Relaxed structures: Nb2WVO8

One point defect at a time was put into Nb2WVO8: O vacancy (site 1 of 4); O vacancy (site 4 of 4); Nb vacancy (site 2 of 2). The perfect cell has 24 atoms. Its lattice was held, and the atoms relaxed.

A neutral O vacancy (site 1 of 4) in Nb2WVO8 (Cmm2), 24-atom cell, spin-polarized, not the ground state, relaxed in PBEsol:
23
Lattice="6.7291 0 0 0 -6.8203 0 -3.3646 -3.4101 -5.7784" pbc="T T T"
Nb 3.365 -6.825 -4.45
Nb 0 -3.324 -4.474
O -1.347 -6.884 -4.386
O 1.347 -6.884 -4.386
O -1.999 -3.444 -4.301
O 1.999 -3.444 -4.301
O 3.365 -8.243 -2.873
Nb 0 -6.791 -2.867
O 3.365 -5.447 -2.859
Nb 3.365 -3.361 -2.862
O 0 -4.819 -2.824
O 0 -2.024 -2.814
O 1.443 -6.827 -1.498
O 5.287 -6.827 -1.498
O 1.936 -3.436 -1.411
O 4.794 -3.436 -1.411
W 3.365 -6.716 -1.268
W 0 -3.417 -1.318
V 0 -6.813 -0.025
O 0 -4.92 -0.042
V 3.365 -3.401 -0.038
O 0 -1.915 -0.035
O 3.365 -1.435 -0.036

A neutral O vacancy (site 4 of 4) in Nb2WVO8 (Cmm2), 24-atom cell, spin-polarized, not the ground state, relaxed in PBEsol:
23
Lattice="6.7291 0 0 0 -6.8203 0 -3.3646 -3.4101 -5.7784" pbc="T T T"
Nb 3.413 -6.82 -4.519
Nb 0.01 -3.41 -4.524
O 1.373 -6.82 -4.374
O -1.346 -6.82 -4.265
O -1.944 -3.41 -4.261
O 1.961 -3.41 -4.349
Nb 3.335 -3.41 -2.983
Nb 0.1 -6.82 -2.886
O 3.319 -8.238 -2.812
O 3.319 -5.403 -2.812
O 0.103 -4.772 -2.78
O 0.103 -2.048 -2.78
O 5.336 -6.82 -1.474
O 1.441 -6.82 -1.419
O 4.733 -3.41 -1.369
W 3.408 -6.82 -1.336
W -0.134 -3.41 -1.322
O 3.315 -5.309 -0.063
V 3.277 -3.41 -0.056
O 3.315 -1.512 -0.063
V 0.019 -6.82 -0.009
O -0.011 -4.936 -0.048
O -0.011 -1.885 -0.048

A neutral Nb vacancy (site 2 of 2) in Nb2WVO8 (Cmm2), 24-atom cell, spin-polarized, not the ground state, relaxed in PBEsol:
23
Lattice="6.7291 0 0 0 -6.8203 0 -3.3646 -3.4101 -5.7784" pbc="T T T"
O 3.343 -8.287 -5.748
O 3.343 -5.355 -5.748
V -3.195 -3.411 -5.521
O -1.899 -3.411 -4.487
O -1.362 -6.821 -4.406
O 1.257 -6.821 -4.37
Nb 3.178 -6.821 -4.45
O 2.023 -3.411 -4.446
Nb 0.215 -3.411 -4.248
O 3.34 -8.068 -2.858
Nb -0.264 -6.821 -2.905
O 3.34 -5.574 -2.858
O 0.037 -4.861 -2.86
O 0.037 -1.96 -2.86
W 3.199 -6.821 -1.494
O 1.315 -6.821 -1.415
O 5.34 -6.821 -1.434
W 0.022 -3.411 -1.44
O 1.88 -3.411 -1.257
O 4.874 -3.411 -1.275
V 3.386 -3.411 -0.23
O 3.389 -5.481 -0.087
O 3.389 -1.341 -0.087
